Relaxed structures: LaTe

In LaTe, every Te atom was replaced by S or Sb. Each began in the structure of LaTe, and the atoms and the lattice relaxed within its symmetry.

LaTe (Fm-3m), relaxed in PBEsol (Quantum ESPRESSO):
{"group": "Fm-3m", "cell": {"a": 6.389}, "sites": [["La", "4a", 0, 0, 0], ["Te", "4b", 0, 0, 0.5]]}

LaTe (Fm-3m), relaxed in vdW-DF-cx (SIESTA):
{"group": "Fm-3m", "cell": {"a": 6.428}, "sites": [["La", "4a", 0, 0, 0], ["Te", "4b", 0, 0, 0.5]]}

LaS (Fm-3m), relaxed in PBEsol (Quantum ESPRESSO):
{"group": "Fm-3m", "cell": {"a": 5.806}, "sites": [["La", "4a", 0, 0, 0], ["S", "4b", 0, 0, 0.5]]}

LaS (Fm-3m), relaxed in vdW-DF-cx (SIESTA):
{"group": "Fm-3m", "cell": {"a": 5.849}, "sites": [["La", "4a", 0, 0, 0], ["S", "4b", 0, 0, 0.5]]}

LaSb (Fm-3m), relaxed in PBEsol (Quantum ESPRESSO):
{"group": "Fm-3m", "cell": {"a": 6.454}, "sites": [["La", "4a", 0, 0, 0], ["Sb", "4b", 0, 0, 0.5]]}

LaSb (Fm-3m), relaxed in PBE+D3 (VASP):
{"group": "Fm-3m", "cell": {"a": 6.497}, "sites": [["La", "4a", 0, 0, 0], ["Sb", "4b", 0, 0, 0.5]]}

LaSb (Fm-3m), relaxed in vdW-DF-cx (SIESTA):
{"group": "Fm-3m", "cell": {"a": 6.479}, "sites": [["La", "4a", 0, 0, 0], ["Sb", "4b", 0, 0, 0.5]]}
